Crystal record: Sc2PtPd (P4/mmm)

This crystal was built from Mg2PtPd (P4/mmm) by replacing Mg by Sc.

We optimised the atoms and lattice with plane-wave PBEsol in our DFT code, keeping the symmetry. For comparison we relaxed it with the hybrid HSE06 (our DFT code).

Computing times, on virtual CPUs of a shared AMD EPYC server
Method | k-points | One run
PBEsol (our DFT code) | 12×12×5 | 18 s on 1 CPU
SCAN (VASP) | 12×12×5 | not given
TM (VASP) | 12×12×5 | not given
HSE06 (our DFT code) | 10×10×4 | 65 s on 2 CPUs
HSE12s (our DFT code) | 10×10×4 | 68 s on 2 CPUs
One run is the wall time to compute the 4-atom cell from scratch, at fixed geometry with those k-points, plus any analysis of its bands, orbitals and charges, which differs between methods.

The plasma energy is the unscreened one, from the bands' slopes on the Fermi surface, which was sampled on a fine grid of its own, and not on the k-mesh. It is not the plasmon's energy, which is shifted by transitions between bands. Among metals that have been measured, Drude fits to optical data mostly come within 10% of such values for simple and noble metals. They are up to about 40% lower for transition metals and their compounds, and lower still for strongly correlated ones. The mean over directions is a root mean square. Spin-orbit coupling can matter with Pt: in tests on metals with 5d elements, it lowered the plasma energy by 5% typically and 17% at most. The product ρλ of resistivity and mean free path follows from the Fermi surface alone, which was sampled on a fine grid of its own, and not on the k-mesh. It assumes one mean free path λ for all electrons, and gives neither ρ nor λ by itself. The smaller it is, the less resistivity a thin film's or wire's surfaces add. As a guide to real films it is rough: among metals that have been measured, fits to resistivity against thickness match it for some, and are larger for most, at times tenfold. The mean over directions is a harmonic one. Spin-orbit coupling can matter with Pt: in tests on W and Pt, it raised ρλ by 10 to 25%. HSE06 tends to make a metal's bands too wide and its moments too large, so a GGA is often nearer to measurement.

data_Sc2PtPd
_symmetry_space_group_name_H-M 'P4/mmm'
_symmetry_Int_Tables_number 123
_cell_length_a 3.313
_cell_length_b 3.313
_cell_length_c 6.325
_cell_angle_alpha 90
_cell_angle_beta 90
_cell_angle_gamma 90
loop_
_atom_site_label
_atom_site_fract_x
_atom_site_fract_y
_atom_site_fract_z
Sc1 0 0 0.2523
Pd1 0.5 0.5 0
Pt1 0.5 0.5 0.5

Formation energy (eV/atom): PBEsol gives −1.055, HSE06 gives −1.226
Volume per atom (Å³): PBEsol gives 17.36, HSE06 gives 17.89
Drude plasma energy (mean over directions), in eV: PBEsol gives 6.49
Resistivity times mean free path, ρλ (mean over directions), in 10⁻¹⁶ Ω m²: PBEsol gives 7.89

It has no band gap in PBEsol. It has none in HSE06 or HSE12s either.

At 0 K, PBEsol finds an imaginary vibration in a supercell of 128 atoms, which may only come from too few k-points, though PBEsol in the program VASP finds no imaginary vibration at the zone centre.